Trigonal MgMn8O13 from first principles

The starting structure is that of NaTi8O13 (R-3), with Ti replaced by Mn, and Na replaced by Mg.

Method
VASP relaxed the atoms and the lattice in PBE+U, with PBE PAW potentials (O, Mg, Mn_pv), a 520 eV cutoff, Gaussian smearing of 0.05 eV, U = 3.9 eV on Mn d and 4×4×4 k-points along the computed cell's own vectors. r2SCAN was run once at that geometry, with no U, from the same starting spins. The spins are collinear and spin–orbit coupling is left out, so no moment has an orbital part. An atom's moment is the part within a sphere round it, so the atoms' moments needn't add up to the cell's. In a test, such moments on V to Ni lay typically 0.2 to 0.4 μB from measured ordered moments. In a test, a search of spin orders like the one below ended with antiparallel spins for three in four known antiferromagnets, and with parallel ones for seven in eight ferromagnets.

Computing times, on virtual CPUs of a shared Intel Xeon server
Method | k-points | Work | Runs | Total CPU time
PBE+U (VASP) | 4×4×4 | 1 cell of 22 atoms, relaxed | 6 | 95 min
r2SCAN (VASP) | 4×4×4 | 1 cell of 22 atoms, fixed geometry | 1 | 28 min
A total includes any relaxation, mostly from another method's geometry, and further runs for band edges, spin states, other properties or references, whose cells and meshes can differ.

A machine-learned potential finds that the relaxed structure, once disturbed, distorts and gains about 100 meV per atom or more. In a metal, r2SCAN tends to overstate moments. The PBE+U formation energy is against the pure elements, each relaxed by the same method but with no U on Mn. It includes the fitted corrections of Wang et al. (2021) that the Materials Project uses: −0.687 eV for each O and −1.668 eV for each Mn. In a test on known compounds, such values lay typically 0.05 eV per atom from measured enthalpies, and over 0.18 in one case of ten. It doesn't show whether the crystal is stable against other compounds.

Structure
The crystal is trigonal, R-3 (No. 148, hexagonal axes), with a = 7.919 Å, c = 13.739 Å. These and the sites are of the conventional cell, and the computed one has 22 atoms.

Element | Site | Position | Spin moment in PBE+U (μB) | Spin moment in r2SCAN (μB)
O | 3a | 0, 0, 0 | 0.00 | 0.09
O | 18f | 0.2128, 0.4371, 0.0126 | −0.09 | 0.01
O | 18f | 0.1685, 0.2152, 0.1735 | −0.08 | 0.02
Mg | 3b | 0, 0, 1/2 | 0.02 | 0.02
Mn | 18f | 0.2491, 0.0211, 0.0831 | 4.17 | 4.00
Mn | 6c | 0, 0, 0.2664 | 3.50 | 3.30

Results
Property | Method and value
Net spin moment of the 22-atom cell | PBE+U gives 32.00 μB, r2SCAN gives 32.00 μB
Formation energy | PBE+U gives −1.901 eV/atom
Volume | PBE+U gives 11.31 Å³ per atom

In PBE+U the state given has parallel spins, and no gap or one of under 0.1 eV. Its spins started with sizes of 5 μB on Mn. The crystal was first relaxed from a start with parallel spins, and two other patterns of signs were then tried at that geometry. The first state is the one given. The nearest other had antiparallel spins that cancel, and lay 135 meV per atom of Mn above it. An order that wasn't tried may lie lower. The relaxation kept the symmetry of the atoms and their starting spins. Any distortions of under 0.02 Å were then averaged out.